Computed properties of Pb5Ge3Si2 (R3m)

Pb5Ge3Si2 was built from Sn5Ge3Si2 (R3m; itself made from Ge by substitution) by replacing Sn by Pb.

How was it computed?
Our DFT code relaxed the cell in r2SCAN, with our DFT code's soft PAW datasets, plane waves to 500 eV, Gaussian smearing of 0.1 eV. A copy was also relaxed with PBEsol (our DFT code) and the machine-learned potential SevenNet-0.

Computing times, on virtual CPUs of a shared AMD EPYC server
Method | k-points | One run
r2SCAN (our DFT code) | 8×8×8 | 4.8 min on 1 CPU
r2SCAN (VASP) | 8×8×8 | not given
PBEsol (our DFT code) | 8×8×8 | 2.1 min on 1 CPU
mBEEF (VASP) | 8×8×8 | not given
r2SCAN+rVV10 (VASP) | 8×8×8 | not given
HSE06 (our DFT code) | 8×8×8 | 83 s on 16 CPUs
SevenNet-0 | n/a | under 1 s on 1 CPU
One run is the wall time to compute the 10-atom cell from scratch, at fixed geometry with those k-points, plus any analysis of its bands, orbitals and charges, which differs between methods.

An atom moved by 1.1 Å as the cell relaxed, so its bonds may not be those that it was built with. The cell's proportions changed by 57% as it relaxed. A machine-learned potential finds that this structure, once disturbed, distorts and gains at least 102 meV per atom. The density of states is a broadened average over interpolated bands, and can be 20% or more from the value at the Fermi level itself.

What does the calculation predict?
Property | r2SCAN | PBEsol | SevenNet-0
Formation energy (eV/atom) | 0.259 | 0.265 | 0.236
Volume per atom (Å³) | 28.62 | 27.60 | 28.91
Density of states at E_F (states/eV per atom) | 0.37 | 0.38 | n/a

It has no band gap in r2SCAN. It has none in HSE06 either.

What is known of its stability?
At 0 K, SevenNet-0 finds it unstable, with imaginary vibration in a supercell of 40 atoms (down to 119i cm⁻¹). In r2SCAN it is unstable against its elements.

Where are the atoms?
The crystal is trigonal (R3m). Its primitive cell in extended XYZ format, in Å:
10
Lattice="-3.7132 0 0 1.8566 -3.2157 0 1.8566 1.0719 23.9728" pbc="T T T"
Si 0 0 14.771
Si -1.857 -1.072 4.016
Ge 0 0 0.645
Ge 1.857 -1.072 23.555
Ge 0 0 3.093
Pb 1.857 -1.072 20.754
Pb 0 0 17.579
Pb 0 -2.144 12.982
Pb 0 -2.144 9.714
Pb -1.857 -1.072 6.761